Relaxed structures: C3H12GaN

Hydrostatic pressure was applied to C3H12GaN. The atoms and the lattice relaxed at each pressure.

C3H12GaN (R3m), relaxed in HSE06+D3 (VASP):
{"group": "R3m", "cell": {"a": 9.11, "c": 6.63}, "sites": [["C", "9b", 0.1757, 0.0879, 0.9216], ["Ga", "3a", 0, 0, 0.3088], ["H", "9b", 0.0974, 0.1947, 0.3548], ["H", "9b", 0.1787, 0.0894, 0.7566], ["H", "18c", 0.1152, 0.4255, 0.643], ["N", "3a", 0, 0, 0.9948]]}

C3H12GaN (R3m), relaxed in rev-vdW-DF2 (VASP):
{"group": "R3m", "cell": {"a": 9.118, "c": 6.595}, "sites": [["C", "9b", 0.1768, 0.0884, 0.9208], ["Ga", "3a", 0, 0, 0.3126], ["H", "9b", 0.098, 0.196, 0.3573], ["H", "9b", 0.1788, 0.0894, 0.7534], ["H", "18c", 0.1135, 0.4241, 0.643], ["N", "3a", 0, 0, 0.9955]]}

C3H12GaN (R3m), relaxed in r2SCAN+D3(BJ) (VASP):
{"group": "R3m", "cell": {"a": 9.047, "c": 6.483}, "sites": [["C", "9b", 0.1776, 0.0888, 0.9197], ["Ga", "3a", 0, 0, 0.3151], ["H", "9b", 0.0978, 0.1955, 0.3618], ["H", "9b", 0.179, 0.0895, 0.7507], ["H", "18c", 0.1132, 0.4233, 0.6421], ["N", "3a", 0, 0, 0.996]]}

C3H12GaN (R3m), relaxed in PBEsol+D3(BJ) (GPAW):
{"group": "R3m", "cell": {"a": 8.96, "c": 6.386}, "sites": [["C", "9b", 0.1786, 0.0893, 0.9185], ["Ga", "3a", 0, 0, 0.3195], ["H", "9b", 0.1014, 0.2028, 0.3674], ["H", "9b", 0.1812, 0.0906, 0.7451], ["H", "18c", 0.11, 0.4208, 0.6423], ["N", "3a", 0, 0, 0.994]]}

C3H12GaN (R3m), relaxed in BEEF-vdW (VASP):
{"group": "R3m", "cell": {"a": 9.426, "c": 6.956}, "sites": [["C", "9b", 0.1717, 0.0859, 0.9238], ["Ga", "3a", 0, 0, 0.3035], ["H", "9b", 0.095, 0.19, 0.3445], ["H", "9b", 0.1746, 0.0873, 0.7664], ["H", "18c", 0.1217, 0.4321, 0.6431], ["N", "3a", 0, 0, 0.9945]]}

C3H12GaN (R3m), at 2 GPa, relaxed in HSE06+D3 (VASP):
{"group": "R3m", "cell": {"a": 8.721, "c": 6.289}, "sites": [["C", "9b", 0.1827, 0.0914, 0.9181], ["Ga", "3a", 0, 0, 0.3211], ["H", "9b", 0.1011, 0.2021, 0.3684], ["H", "9b", 0.1848, 0.0924, 0.7444], ["H", "18c", 0.1059, 0.4156, 0.6419], ["N", "3a", 0, 0, 0.9954]]}

C3H12GaN (R3m), at 2 GPa, relaxed in rev-vdW-DF2 (VASP):
{"group": "R3m", "cell": {"a": 8.718, "c": 6.285}, "sites": [["C", "9b", 0.1841, 0.092, 0.9179], ["Ga", "3a", 0, 0, 0.324], ["H", "9b", 0.1018, 0.2036, 0.3689], ["H", "9b", 0.1848, 0.0924, 0.7424], ["H", "18c", 0.1038, 0.4138, 0.642], ["N", "3a", 0, 0, 0.9965]]}

C3H12GaN (R3m), at 2 GPa, relaxed in r2SCAN+D3(BJ) (VASP):
{"group": "R3m", "cell": {"a": 8.672, "c": 6.226}, "sites": [["C", "9b", 0.1844, 0.0922, 0.9174], ["Ga", "3a", 0, 0, 0.3242], ["H", "9b", 0.1013, 0.2027, 0.3712], ["H", "9b", 0.1848, 0.0924, 0.7417], ["H", "18c", 0.104, 0.4136, 0.6415], ["N", "3a", 0, 0, 0.9969]]}

C3H12GaN (R3m), at 2 GPa, relaxed in BEEF-vdW (VASP):
{"group": "R3m", "cell": {"a": 8.967, "c": 6.515}, "sites": [["C", "9b", 0.1798, 0.0899, 0.9194], ["Ga", "3a", 0, 0, 0.3177], ["H", "9b", 0.0991, 0.1983, 0.3612], ["H", "9b", 0.1821, 0.0911, 0.7518], ["H", "18c", 0.1113, 0.421, 0.6418], ["N", "3a", 0, 0, 0.9949]]}

C3H12GaN (R3m), at 4 GPa, relaxed in HSE06+D3 (VASP):
{"group": "R3m", "cell": {"a": 8.502, "c": 6.116}, "sites": [["C", "9b", 0.1867, 0.0933, 0.9167], ["Ga", "3a", 0, 0, 0.3272], ["H", "9b", 0.1032, 0.2063, 0.3742], ["H", "9b", 0.1878, 0.0939, 0.7383], ["H", "18c", 0.1003, 0.4099, 0.6415], ["N", "3a", 0, 0, 0.9963]]}

C3H12GaN (R3m), at 4 GPa, relaxed in rev-vdW-DF2 (VASP):
{"group": "R3m", "cell": {"a": 8.506, "c": 6.121}, "sites": [["C", "9b", 0.1879, 0.0939, 0.9168], ["Ga", "3a", 0, 0, 0.33], ["H", "9b", 0.1038, 0.2077, 0.3737], ["H", "9b", 0.1876, 0.0938, 0.7367], ["H", "18c", 0.0984, 0.4083, 0.6419], ["N", "3a", 0, 0, 0.9976]]}

C3H12GaN (R3m), at 4 GPa, relaxed in r2SCAN+D3(BJ) (VASP):
{"group": "R3m", "cell": {"a": 8.468, "c": 6.084}, "sites": [["C", "9b", 0.1881, 0.0941, 0.9164], ["Ga", "3a", 0, 0, 0.3293], ["H", "9b", 0.1033, 0.2066, 0.3752], ["H", "9b", 0.1876, 0.0938, 0.7368], ["H", "18c", 0.0988, 0.4083, 0.6414], ["N", "3a", 0, 0, 0.9978]]}

C3H12GaN (R3m), at 4 GPa, relaxed in BEEF-vdW (VASP):
{"group": "R3m", "cell": {"a": 8.713, "c": 6.292}, "sites": [["C", "9b", 0.1844, 0.0922, 0.9174], ["Ga", "3a", 0, 0, 0.325], ["H", "9b", 0.1015, 0.203, 0.3689], ["H", "9b", 0.186, 0.093, 0.7441], ["H", "18c", 0.1053, 0.4146, 0.6414], ["N", "3a", 0, 0, 0.9955]]}

C3H12GaN (R3m), at 6 GPa, relaxed in HSE06+D3 (VASP):
{"group": "R3m", "cell": {"a": 8.346, "c": 5.997}, "sites": [["C", "9b", 0.1894, 0.0947, 0.9159], ["Ga", "3a", 0, 0, 0.332], ["H", "9b", 0.1047, 0.2094, 0.3777], ["H", "9b", 0.1895, 0.0948, 0.734], ["H", "18c", 0.0963, 0.4058, 0.6414], ["N", "3a", 0, 0, 0.9973]]}

C3H12GaN (R3m), at 6 GPa, relaxed in rev-vdW-DF2 (VASP):
{"group": "R3m", "cell": {"a": 8.351, "c": 6.01}, "sites": [["C", "9b", 0.1906, 0.0953, 0.9162], ["Ga", "3a", 0, 0, 0.3341], ["H", "9b", 0.1054, 0.2107, 0.3761], ["H", "9b", 0.1893, 0.0946, 0.733], ["H", "18c", 0.0944, 0.4044, 0.642], ["N", "3a", 0, 0, 0.9987]]}

C3H12GaN (R3m), at 6 GPa, relaxed in r2SCAN+D3(BJ) (VASP):
{"group": "R3m", "cell": {"a": 8.325, "c": 5.973}, "sites": [["C", "9b", 0.1906, 0.0953, 0.9157], ["Ga", "3a", 0, 0, 0.3338], ["H", "9b", 0.1047, 0.2094, 0.3779], ["H", "9b", 0.1893, 0.0946, 0.733], ["H", "18c", 0.0952, 0.4047, 0.6414], ["N", "3a", 0, 0, 0.9987]]}

C3H12GaN (R3m), at 6 GPa, relaxed in BEEF-vdW (VASP):
{"group": "R3m", "cell": {"a": 8.529, "c": 6.154}, "sites": [["C", "9b", 0.1876, 0.0938, 0.9164], ["Ga", "3a", 0, 0, 0.3297], ["H", "9b", 0.1032, 0.2065, 0.3729], ["H", "9b", 0.1882, 0.0941, 0.7395], ["H", "18c", 0.1007, 0.41, 0.6413], ["N", "3a", 0, 0, 0.9965]]}

C3H12GaN (R3m), at 8 GPa, relaxed in HSE06+D3 (VASP):
{"group": "R3m", "cell": {"a": 8.226, "c": 5.905}, "sites": [["C", "9b", 0.1916, 0.0958, 0.9154], ["Ga", "3a", 0, 0, 0.335], ["H", "9b", 0.1058, 0.2117, 0.3797], ["H", "9b", 0.1909, 0.0955, 0.7309], ["H", "18c", 0.0932, 0.4028, 0.6416], ["N", "3a", 0, 0, 0.9981]]}

C3H12GaN (R3m), at 8 GPa, relaxed in rev-vdW-DF2 (VASP):
{"group": "R3m", "cell": {"a": 8.232, "c": 5.919}, "sites": [["C", "9b", 0.1927, 0.0964, 0.9159], ["Ga", "3a", 0, 0, 0.3377], ["H", "9b", 0.1065, 0.213, 0.3776], ["H", "9b", 0.1905, 0.0952, 0.73], ["H", "18c", 0.0913, 0.4014, 0.6422], ["N", "3a", 0, 0, 0.9996]]}

C3H12GaN (R3m), at 8 GPa, relaxed in r2SCAN+D3(BJ) (VASP):
{"group": "R3m", "cell": {"a": 8.209, "c": 5.889}, "sites": [["C", "9b", 0.1927, 0.0963, 0.9154], ["Ga", "3a", 0, 0, 0.337], ["H", "9b", 0.1058, 0.2117, 0.3793], ["H", "9b", 0.1905, 0.0953, 0.7302], ["H", "18c", 0.0922, 0.4018, 0.6416], ["N", "3a", 0, 0, 0.9995]]}

C3H12GaN (R3m), at 8 GPa, relaxed in PBEsol+D3(BJ) (GPAW):
{"group": "R3m", "cell": {"a": 8.136, "c": 5.833}, "sites": [["C", "9b", 0.1934, 0.0967, 0.9154], ["Ga", "3a", 0, 0, 0.3429], ["H", "9b", 0.1102, 0.2204, 0.3809], ["H", "9b", 0.1909, 0.0954, 0.7259], ["H", "18c", 0.0885, 0.3992, 0.642], ["N", "3a", 0, 0, 0.9989]]}

C3H12GaN (R3m), at 8 GPa, relaxed in BEEF-vdW (VASP):
{"group": "R3m", "cell": {"a": 8.393, "c": 6.032}, "sites": [["C", "9b", 0.19, 0.095, 0.9157], ["Ga", "3a", 0, 0, 0.3344], ["H", "9b", 0.1045, 0.2091, 0.376], ["H", "9b", 0.1898, 0.0949, 0.7353], ["H", "18c", 0.0973, 0.4066, 0.6413], ["N", "3a", 0, 0, 0.9973]]}
